Relaxed structures: ZnTe

In ZnTe, one Zn atom in 16 was replaced by P, Sn or Pt. All runs used one cell of 32 atoms, in which the atoms and the lattice relaxed.

ZnTe (F-43m), relaxed in GAM (VASP):
{"group": "F-43m", "cell": {"a": 6.305}, "sites": [["Te", "4d", 0.25, 0.25, 0.75], ["Zn", "4b", 0, 0, 0.5]]}

P substituting for Zn in ZnTe (F-43m), 1 in 16, spin-polarized, relaxed in GAM (VASP) (doubtful: the cell's symmetry or starting geometry may have kept it from a lower structure):
{"group": "R3m", "cell": {"a": 17.945, "c": 10.947}, "sites": [["P", "3a", 0, 0, 0.7865], ["Te", "3a", 0, 0, 0.012], ["Te", "9b", 0.0857, 0.1713, 0.6637], ["Te", "9b", 0.1669, 0.0834, 0.3335], ["Te", "9b", 0.1673, 0.3346, 0.3315], ["Te", "18c", 0.0012, 0.2505, 0.9972], ["Zn", "9b", 0.0002, 0.5001, 0.7497], ["Zn", "9b", 0.0844, 0.1688, 0.415], ["Zn", "9b", 0.1746, 0.0873, 0.0857], ["Zn", "18c", 0.0013, 0.2512, 0.746]]}

Sn substituting for Zn in ZnTe (F-43m), 1 in 16, relaxed in GAM (VASP):
{"group": "I-43m", "cell": {"a": 12.758}, "sites": [["Sn", "2a", 0, 0, 0], ["Te", "8c", 0.1391, 0.1391, 0.8609], ["Te", "24g", 0.1227, 0.1227, 0.3742], ["Zn", "6b", 0, 0, 0.5], ["Zn", "24g", 0.0009, 0.2546, 0.7454]]}

Pt substituting for Zn in ZnTe (F-43m), 1 in 16, spin-polarized, relaxed in PBEsol (VASP):
{"group": "R3m", "cell": {"a": 17.128, "c": 10.489}, "sites": [["Pt", "3a", 0, 0, 0.75], ["Te", "3a", 0, 0, 0.9964], ["Te", "9b", 0.0821, 0.1643, 0.6677], ["Te", "9b", 0.1661, 0.0831, 0.3349], ["Te", "9b", 0.1673, 0.3346, 0.3334], ["Te", "18c", 0.0001, 0.2491, 0.9989], ["Zn", "9b", 0, 0.5, 0.7498], ["Zn", "9b", 0.0839, 0.1677, 0.4186], ["Zn", "9b", 0.165, 0.0825, 0.084], ["Zn", "18c", 0.0014, 0.2502, 0.7484]]}

Pt substituting for Zn in ZnTe (F-43m), 1 in 16, spin-polarized, relaxed in GAM (VASP):
{"group": "R3m", "cell": {"a": 17.803, "c": 10.902}, "sites": [["Pt", "3a", 0, 0, 0.3335], ["Te", "3a", 0, 0, 0.0893], ["Te", "9b", 0.0008, 0.5004, 0.083], ["Te", "9b", 0.0831, 0.1661, 0.7493], ["Te", "9b", 0.1628, 0.0814, 0.4149], ["Te", "18c", 0.0001, 0.2495, 0.0841], ["Zn", "9b", 0, 0.5, 0.3334], ["Zn", "9b", 0.0825, 0.165, 0.0008], ["Zn", "9b", 0.1668, 0.0834, 0.6644], ["Zn", "18c", 0.0849, 0.4173, 0.0011]]}
